Relaxed structures: Ti6TaAlC4

One point defect at a time was put into Ti6TaAlC4: C vacancy (site 2 of 2); Ti-on-Ta antisite. The perfect cell has 48 atoms. Its lattice was held, and the atoms relaxed.

Ti6TaAlC4 (P-6m2), relaxed in PBEsol:
{"group": "P-6m2", "cell": {"a": 3.024, "c": 18.979}, "sites": [["Al", "1a", 0, 0, 0], ["C", "2h", "1/3", "2/3", 0.1771], ["C", "2i", "2/3", "1/3", 0.3121], ["Ta", "1b", 0, 0, 0.5], ["Ti", "2g", 0, 0, 0.2451], ["Ti", "2h", "1/3", "2/3", 0.3709], ["Ti", "2i", "2/3", "1/3", 0.1202]]}

Ti6TaAlC4 (P-6m2), relaxed in r2SCAN+D3(BJ)-ATM:
{"group": "P-6m2", "cell": {"a": 3.036, "c": 19.062}, "sites": [["Al", "1a", 0, 0, 0], ["C", "2h", "1/3", "2/3", 0.1764], ["C", "2i", "2/3", "1/3", 0.3118], ["Ta", "1b", 0, 0, 0.5], ["Ti", "2g", 0, 0, 0.2448], ["Ti", "2h", "1/3", "2/3", 0.3708], ["Ti", "2i", "2/3", "1/3", 0.1195]]}

A neutral C vacancy (site 2 of 2) in Ti6TaAlC4 (P-6m2), 48-atom cell, relaxed in r2SCAN:
{"group": "P3m1", "cell": {"a": 6.09, "c": 19.129}, "sites": [["Al", "1c", "2/3", "1/3", 0.0003], ["Al", "3d", 0.166, 0.3321, 0], ["C", "1a", 0, 0, 0.3122], ["C", "1b", "1/3", "2/3", 0.1767], ["C", "1b", "1/3", "2/3", 0.8225], ["C", "3d", 0.0003, 0.5001, 0.3121], ["C", "3d", 0.3317, 0.1659, 0.8224], ["C", "3d", 0.3335, 0.1667, 0.1768], ["C", "3d", 0.5001, 0.0001, 0.688], ["Ta", "1c", "2/3", "1/3", 0.5011], ["Ta", "3d", 0.1647, 0.3295, 0.5006], ["Ti", "1a", 0, 0, 0.1203], ["Ti", "1a", 0, 0, 0.8793], ["Ti", "1b", "1/3", "2/3", 0.371], ["Ti", "1b", "1/3", "2/3", 0.6299], ["Ti", "1c", "2/3", "1/3", 0.2453], ["Ti", "1c", "2/3", "1/3", 0.7543], ["Ti", "3d", 0.0001, 0.5, 0.1202], ["Ti", "3d", 0.1667, 0.3334, 0.2453], ["Ti", "3d", 0.1719, 0.3438, 0.7569], ["Ti", "3d", 0.3328, 0.1664, 0.371], ["Ti", "3d", 0.3432, 0.1716, 0.6259], ["Ti", "3d", 0.5013, 0.0026, 0.8807]]}

A neutral C vacancy (site 2 of 2) in Ti6TaAlC4 (P-6m2), 48-atom cell, relaxed in PBEsol:
{"group": "P3m1", "cell": {"a": 6.048, "c": 18.979}, "sites": [["Al", "1c", "2/3", "1/3", 0.0003], ["Al", "3d", 0.1662, 0.3325, 0], ["C", "1a", 0, 0, 0.3127], ["C", "1b", "1/3", "2/3", 0.1774], ["C", "1b", "1/3", "2/3", 0.822], ["C", "3d", 0.0001, 0.5, 0.3126], ["C", "3d", 0.3318, 0.1659, 0.8217], ["C", "3d", 0.3334, 0.1667, 0.1775], ["C", "3d", 0.5, 0, 0.6874], ["Ta", "1c", "2/3", "1/3", 0.5012], ["Ta", "3d", 0.1655, 0.3309, 0.5006], ["Ti", "1a", 0, 0, 0.1207], ["Ti", "1a", 0, 0, 0.8789], ["Ti", "1b", "1/3", "2/3", 0.3714], ["Ti", "1b", "1/3", "2/3", 0.6292], ["Ti", "1c", "2/3", "1/3", 0.2456], ["Ti", "1c", "2/3", "1/3", 0.754], ["Ti", "3d", 0, 0.5, 0.1206], ["Ti", "3d", 0.1667, 0.3334, 0.2456], ["Ti", "3d", 0.1717, 0.3434, 0.7563], ["Ti", "3d", 0.3328, 0.1664, 0.3714], ["Ti", "3d", 0.3425, 0.1712, 0.6257], ["Ti", "3d", 0.5012, 0.0024, 0.8802]]}

A neutral C vacancy (site 2 of 2) in Ti6TaAlC4 (P-6m2), 48-atom cell, relaxed in r2SCAN+D3(BJ)-ATM:
{"group": "P3m1", "cell": {"a": 6.072, "c": 19.062}, "sites": [["Al", "1c", "2/3", "1/3", 0.0003], ["Al", "3d", 0.166, 0.3321, 0], ["C", "1a", 0, 0, 0.3123], ["C", "1b", "1/3", "2/3", 0.1767], ["C", "1b", "1/3", "2/3", 0.8225], ["C", "3d", 0.0002, 0.5001, 0.3122], ["C", "3d", 0.3317, 0.1659, 0.8225], ["C", "3d", 0.3335, 0.1667, 0.1767], ["C", "3d", 0.5, 0.0001, 0.6879], ["Ta", "1c", "2/3", "1/3", 0.5011], ["Ta", "3d", 0.1647, 0.3294, 0.5006], ["Ti", "1a", 0, 0, 0.12], ["Ti", "1a", 0, 0, 0.8795], ["Ti", "1b", "1/3", "2/3", 0.3713], ["Ti", "1b", "1/3", "2/3", 0.6296], ["Ti", "1c", "2/3", "1/3", 0.2454], ["Ti", "1c", "2/3", "1/3", 0.7543], ["Ti", "3d", 0.0001, 0.5, 0.1199], ["Ti", "3d", 0.1667, 0.3334, 0.2453], ["Ti", "3d", 0.1717, 0.3435, 0.7568], ["Ti", "3d", 0.3328, 0.1664, 0.3713], ["Ti", "3d", 0.3426, 0.1713, 0.6257], ["Ti", "3d", 0.5013, 0.0025, 0.8809]]}

A neutral Ti-on-Ta antisite in Ti6TaAlC4 (P-6m2), 48-atom cell, relaxed in r2SCAN:
{"group": "P-6m2", "cell": {"a": 6.09, "c": 19.129}, "sites": [["Al", "1a", 0, 0, 0], ["Al", "3j", 0.0002, 0.5001, 0], ["C", "2h", "1/3", "2/3", 0.3118], ["C", "2i", "2/3", "1/3", 0.1765], ["C", "6n", 0.1666, 0.3333, 0.1767], ["C", "6n", 0.3338, 0.1669, 0.3121], ["Ta", "3k", 0.014, 0.507, 0.5], ["Ti", "1b", 0, 0, 0.5], ["Ti", "2g", 0, 0, 0.2452], ["Ti", "2h", "1/3", "2/3", 0.1201], ["Ti", "2i", "2/3", "1/3", 0.3712], ["Ti", "6n", 0.1669, 0.3338, 0.3708], ["Ti", "6n", 0.3334, 0.1667, 0.12], ["Ti", "6n", 0.5002, 0.0004, 0.2452]]}

A neutral Ti-on-Ta antisite in Ti6TaAlC4 (P-6m2), 48-atom cell, relaxed in PBEsol:
{"group": "P-6m2", "cell": {"a": 6.048, "c": 18.979}, "sites": [["Al", "1e", "2/3", "1/3", 0], ["Al", "3j", 0.1666, 0.3332, 0], ["C", "2g", 0, 0, 0.3125], ["C", "2h", "1/3", "2/3", 0.1773], ["C", "6n", 0.0004, 0.5002, 0.3127], ["C", "6n", 0.3333, 0.1667, 0.1774], ["Ta", "3k", 0.1602, 0.3204, 0.5], ["Ti", "1f", "2/3", "1/3", 0.5], ["Ti", "2g", 0, 0, 0.1206], ["Ti", "2h", "1/3", "2/3", 0.3717], ["Ti", "2i", "2/3", "1/3", 0.2456], ["Ti", "6n", 0, 0.5, 0.1206], ["Ti", "6n", 0.1668, 0.3336, 0.2456], ["Ti", "6n", 0.3329, 0.1665, 0.3714]]}

A neutral Ti-on-Ta antisite in Ti6TaAlC4 (P-6m2), 48-atom cell, relaxed in r2SCAN+D3(BJ)-ATM:
{"group": "P-6m2", "cell": {"a": 6.072, "c": 19.062}, "sites": [["Al", "1e", "2/3", "1/3", 0], ["Al", "3j", 0.1666, 0.3332, 0], ["C", "2g", 0, 0, 0.312], ["C", "2h", "1/3", "2/3", 0.1766], ["C", "6n", 0.0004, 0.5002, 0.3122], ["C", "6n", 0.3334, 0.1667, 0.1767], ["Ta", "3k", 0.16, 0.32, 0.5], ["Ti", "1f", "2/3", "1/3", 0.5], ["Ti", "2g", 0, 0, 0.1199], ["Ti", "2h", "1/3", "2/3", 0.3716], ["Ti", "2i", "2/3", "1/3", 0.2453], ["Ti", "6n", 0.0001, 0.5, 0.1198], ["Ti", "6n", 0.1668, 0.3337, 0.2453], ["Ti", "6n", 0.3329, 0.1665, 0.3712]]}
